Relaxed structures: Sc2AsSe

In Sc2AsSe, one Sc atom in 16 was replaced by V, Mo or W. All runs used one cell of 32 atoms, in which the atoms and the lattice relaxed.

Sc2AsSe (P63/mmc), relaxed in PBEsol:
{"group": "P6_3/mmc", "cell": {"a": 3.79, "c": 12.801}, "sites": [["As", "2a", 0, 0, 0], ["Sc", "4f", "1/3", "2/3", 0.1163], ["Se", "2d", "1/3", "2/3", 0.75]]}

Sc2AsSe (P63/mmc), relaxed in HSE06:
{"group": "P6_3/mmc", "cell": {"a": 3.827, "c": 12.892}, "sites": [["As", "2a", 0, 0, 0], ["Sc", "4f", "1/3", "2/3", 0.1155], ["Se", "2d", "1/3", "2/3", 0.75]]}

V substituting for Sc in Sc2AsSe (P63/mmc), 1 in 16, spin-polarized, relaxed in r2SCAN:
{"group": "P3m1", "cell": {"a": 7.671, "c": 12.857}, "sites": [["As", "1b", "1/3", "2/3", 0.4998], ["As", "1b", "1/3", "2/3", 0.9991], ["As", "3d", 0.3281, 0.164, 0.5025], ["As", "3d", 0.3331, 0.1666, 0.9993], ["Sc", "1a", 0, 0, 0.882], ["Sc", "1c", "2/3", "1/3", 0.1157], ["Sc", "1c", "2/3", "1/3", 0.3873], ["Sc", "3d", 0.0004, 0.5002, 0.6155], ["Sc", "3d", 0.1664, 0.3328, 0.3848], ["Sc", "3d", 0.1666, 0.3331, 0.1155], ["Sc", "3d", 0.5003, 0.0005, 0.8829], ["Se", "1a", 0, 0, 0.2501], ["Se", "1c", "2/3", "1/3", 0.7492], ["Se", "3d", 0.1653, 0.3306, 0.7481], ["Se", "3d", 0.5004, 0.0008, 0.2506], ["V", "1a", 0, 0, 0.619]]}

V substituting for Sc in Sc2AsSe (P63/mmc), 1 in 16, spin-polarized, relaxed in PBEsol:
{"group": "P3m1", "cell": {"a": 7.556, "c": 12.73}, "sites": [["As", "1b", "1/3", "2/3", 0.5], ["As", "1b", "1/3", "2/3", 0.9985], ["As", "3d", 0.326, 0.163, 0.5038], ["As", "3d", 0.3334, 0.1667, 0.9993], ["Sc", "1a", 0, 0, 0.8809], ["Sc", "1c", "2/3", "1/3", 0.1168], ["Sc", "1c", "2/3", "1/3", 0.389], ["Sc", "3d", 0.0009, 0.5004, 0.617], ["Sc", "3d", 0.1657, 0.3315, 0.3846], ["Sc", "3d", 0.1669, 0.3339, 0.1162], ["Sc", "3d", 0.5001, 0.0003, 0.8817], ["Se", "1a", 0, 0, 0.2504], ["Se", "1c", "2/3", "1/3", 0.749], ["Se", "3d", 0.1634, 0.3268, 0.7466], ["Se", "3d", 0.5004, 0.0009, 0.2512], ["V", "1a", 0, 0, 0.6141]]}

V substituting for Sc in Sc2AsSe (P63/mmc), 1 in 16, spin-polarized, relaxed in HSE06:
{"group": "P3m1", "cell": {"a": 7.655, "c": 12.838}, "sites": [["As", "1b", "1/3", "2/3", 0.4996], ["As", "1b", "1/3", "2/3", 0.9994], ["As", "3d", 0.328, 0.164, 0.5021], ["As", "3d", 0.3331, 0.1666, 0.9993], ["Sc", "1a", 0, 0, 0.8826], ["Sc", "1c", "2/3", "1/3", 0.1153], ["Sc", "1c", "2/3", "1/3", 0.3874], ["Sc", "3d", 0.0004, 0.5002, 0.6146], ["Sc", "3d", 0.1663, 0.3325, 0.1153], ["Sc", "3d", 0.167, 0.334, 0.3847], ["Sc", "3d", 0.5003, 0.0006, 0.8831], ["Se", "1a", 0, 0, 0.2497], ["Se", "1c", "2/3", "1/3", 0.7491], ["Se", "3d", 0.1661, 0.3322, 0.7488], ["Se", "3d", 0.5005, 0.001, 0.2503], ["V", "1a", 0, 0, 0.6222]]}

Mo substituting for Sc in Sc2AsSe (P63/mmc), 1 in 16, relaxed in r2SCAN:
{"group": "P3m1", "cell": {"a": 7.662, "c": 12.814}, "sites": [["As", "1b", "1/3", "2/3", 0.5], ["As", "1b", "1/3", "2/3", 0.998], ["As", "3d", 0.3327, 0.1664, 0.9996], ["As", "3d", 0.3334, 0.1667, 0.5027], ["Mo", "1a", 0, 0, 0.603], ["Sc", "1a", 0, 0, 0.8796], ["Sc", "1c", "2/3", "1/3", 0.1167], ["Sc", "1c", "2/3", "1/3", 0.3888], ["Sc", "3d", 0.0016, 0.5008, 0.6173], ["Sc", "3d", 0.1626, 0.3252, 0.3883], ["Sc", "3d", 0.1677, 0.3354, 0.1159], ["Sc", "3d", 0.5003, 0.0007, 0.8825], ["Se", "1a", 0, 0, 0.2508], ["Se", "1c", "2/3", "1/3", 0.749], ["Se", "3d", 0.0006, 0.5003, 0.2514], ["Se", "3d", 0.1639, 0.3278, 0.747]]}

Mo substituting for Sc in Sc2AsSe (P63/mmc), 1 in 16, relaxed in PBEsol:
{"group": "P3m1", "cell": {"a": 7.556, "c": 12.711}, "sites": [["As", "1b", "1/3", "2/3", 0.4998], ["As", "1b", "1/3", "2/3", 0.9976], ["As", "3d", 0.3319, 0.166, 0.5029], ["As", "3d", 0.3331, 0.1666, 0.9997], ["Mo", "1a", 0, 0, 0.607], ["Sc", "1a", 0, 0, 0.88], ["Sc", "1c", "2/3", "1/3", 0.1174], ["Sc", "1c", "2/3", "1/3", 0.3889], ["Sc", "3d", 0.0019, 0.5009, 0.6176], ["Sc", "3d", 0.1634, 0.3267, 0.3868], ["Sc", "3d", 0.1676, 0.3351, 0.1164], ["Sc", "3d", 0.5006, 0.0011, 0.8816], ["Se", "1a", 0, 0, 0.2507], ["Se", "1c", "2/3", "1/3", 0.7485], ["Se", "3d", 0.0005, 0.5003, 0.2516], ["Se", "3d", 0.1631, 0.3261, 0.7466]]}

Mo substituting for Sc in Sc2AsSe (P63/mmc), 1 in 16, relaxed in HSE06:
{"group": "P3m1", "cell": {"a": 7.642, "c": 12.771}, "sites": [["As", "1b", "1/3", "2/3", 0.4998], ["As", "1b", "1/3", "2/3", 0.9975], ["As", "3d", 0.3327, 0.1664, 0.9996], ["As", "3d", 0.3346, 0.1673, 0.5027], ["Mo", "1a", 0, 0, 0.6033], ["Sc", "1a", 0, 0, 0.8793], ["Sc", "1c", "2/3", "1/3", 0.1169], ["Sc", "1c", "2/3", "1/3", 0.3893], ["Sc", "3d", 0.0016, 0.5008, 0.6173], ["Sc", "3d", 0.1617, 0.3234, 0.3892], ["Sc", "3d", 0.168, 0.336, 0.1157], ["Sc", "3d", 0.5004, 0.0007, 0.8823], ["Se", "1a", 0, 0, 0.2508], ["Se", "1c", "2/3", "1/3", 0.7489], ["Se", "3d", 0.0011, 0.5005, 0.2515], ["Se", "3d", 0.1634, 0.3268, 0.7465]]}

W substituting for Sc in Sc2AsSe (P63/mmc), 1 in 16, relaxed in r2SCAN:
{"group": "P3m1", "cell": {"a": 7.657, "c": 12.805}, "sites": [["As", "1b", "1/3", "2/3", 0.4998], ["As", "1b", "1/3", "2/3", 0.9971], ["As", "3d", 0.3329, 0.1664, 0.9998], ["As", "3d", 0.3331, 0.1666, 0.5034], ["Sc", "1a", 0, 0, 0.8803], ["Sc", "1c", "2/3", "1/3", 0.1172], ["Sc", "1c", "2/3", "1/3", 0.3895], ["Sc", "3d", 0.002, 0.501, 0.6173], ["Sc", "3d", 0.1622, 0.3245, 0.3886], ["Sc", "3d", 0.168, 0.3359, 0.1159], ["Sc", "3d", 0.5009, 0.0019, 0.8824], ["Se", "1a", 0, 0, 0.2507], ["Se", "1c", "2/3", "1/3", 0.7488], ["Se", "3d", 0.0006, 0.5003, 0.2517], ["Se", "3d", 0.1626, 0.3252, 0.746], ["W", "1a", 0, 0, 0.6016]]}

W substituting for Sc in Sc2AsSe (P63/mmc), 1 in 16, relaxed in PBEsol:
{"group": "P3m1", "cell": {"a": 7.552, "c": 12.707}, "sites": [["As", "1b", "1/3", "2/3", 0.4997], ["As", "1b", "1/3", "2/3", 0.9969], ["As", "3d", 0.332, 0.166, 0.5033], ["As", "3d", 0.3332, 0.1666, 0.9999], ["Sc", "1a", 0, 0, 0.8807], ["Sc", "1c", "2/3", "1/3", 0.1177], ["Sc", "1c", "2/3", "1/3", 0.3893], ["Sc", "3d", 0.0022, 0.5011, 0.6175], ["Sc", "3d", 0.1632, 0.3264, 0.387], ["Sc", "3d", 0.1678, 0.3356, 0.1165], ["Sc", "3d", 0.5011, 0.0022, 0.8816], ["Se", "1a", 0, 0, 0.2506], ["Se", "1c", "2/3", "1/3", 0.7484], ["Se", "3d", 0.0005, 0.5002, 0.2519], ["Se", "3d", 0.1621, 0.3241, 0.7459], ["W", "1a", 0, 0, 0.6062]]}

W substituting for Sc in Sc2AsSe (P63/mmc), 1 in 16, relaxed in HSE06:
{"group": "P3m1", "cell": {"a": 7.637, "c": 12.765}, "sites": [["As", "1b", "1/3", "2/3", 0.4996], ["As", "1b", "1/3", "2/3", 0.9966], ["As", "3d", 0.3329, 0.1665, 0.9999], ["As", "3d", 0.3346, 0.1673, 0.5033], ["Sc", "1a", 0, 0, 0.8804], ["Sc", "1c", "2/3", "1/3", 0.1174], ["Sc", "1c", "2/3", "1/3", 0.3896], ["Sc", "3d", 0.0021, 0.501, 0.6173], ["Sc", "3d", 0.1612, 0.3224, 0.3895], ["Sc", "3d", 0.1683, 0.3367, 0.1157], ["Sc", "3d", 0.501, 0.0021, 0.8822], ["Se", "1a", 0, 0, 0.2506], ["Se", "1c", "2/3", "1/3", 0.7486], ["Se", "3d", 0.0011, 0.5005, 0.2518], ["Se", "3d", 0.162, 0.324, 0.7455], ["W", "1a", 0, 0, 0.6015]]}
